HfCuCd (P4/nmm)

This crystal was derived from HfCuSn (P4/nmm) by replacing Sn by Cd.

How was it computed?
The DFT code relaxed the cell in r2SCAN, with the DFT code's soft PAW datasets, plane waves to 500 eV, Gaussian smearing of 0.1 eV. A copy was also relaxed with the hybrid HSE06.

Computing times, on virtual CPUs of a shared AMD EPYC server
Method | k-points | One run
r2SCAN | 9×9×5 | 42 s on 1 CPU
r2SCAN+SOC | 9×9×5 | 93 s on 1 CPU
HSE06 | 7×7×4 | 51 s on 4 CPUs
One run is the wall time to compute the 6-atom cell from scratch, at fixed geometry with those k-points, plus any analysis of its bands, orbitals and charges, which differs between methods.

A machine-learned potential finds that this structure, once disturbed, distorts and gains at least 200 meV per atom. The plasma energy is the unscreened one, from the bands' slopes on the Fermi surface, which was sampled on a fine grid of its own, and not on the k-mesh. It is not the plasmon's energy, which is shifted by transitions between bands. Among metals that have been measured, Drude fits to optical data mostly come within 10% of such values for simple and noble metals. They are up to about 40% lower for transition metals and their compounds, and lower still for strongly correlated ones. The mean over directions is a root mean square. Spin-orbit coupling can matter with Hf: in tests on metals with 5d elements, it lowered the plasma energy by 5% typically and 17% at most. The product ρλ of resistivity and mean free path follows from the Fermi surface alone, which was sampled on a fine grid of its own, and not on the k-mesh. It assumes one mean free path λ for all electrons, and gives neither ρ nor λ by itself. The smaller it is, the less resistivity a thin film's or wire's surfaces add. As a guide to real films it is rough: among metals that have been measured, fits to resistivity against thickness match it for some, and are larger for most, at times tenfold. The mean over directions is a harmonic one, and can be far from the value in any one direction: here the values in the basal plane and along c differ by a factor of up to 1.8. Spin-orbit coupling can matter with Hf: in tests on W and Pt, it raised ρλ by 10 to 25%. HSE06 tends to make a metal's bands too wide and its moments too large, so a GGA is often nearer to measurement.

What does the calculation predict?
Property | r2SCAN | HSE06
Formation energy (eV/atom) | 0.152 | 0.182
Volume per atom (Å³) | 18.55 | 18.86
Drude plasma energy (mean over directions), in eV | 3.87 | n/a
Resistivity times mean free path, ρλ (mean over directions), in 10⁻¹⁶ Ω m² | 13.1 | n/a

It has no band gap in r2SCAN. It has none in HSE06 either.

What is known of its stability?
At 0 K, PBEsol in a DFT program finds almost no stiffness against one strain. In r2SCAN it is unstable against its elements.

Where are the atoms?
The crystal is tetragonal (P4/nmm). Its primitive cell in extended XYZ format, in Å:
6
Lattice="4.1764 0 0 0 4.1764 0 0 0 6.3825" pbc="T T T"
Cu 0 0 0
Cu 2.088 2.088 0
Cd 2.088 0 4.784
Cd 0 2.088 1.598
Hf 2.088 0 1.885
Hf 0 2.088 4.497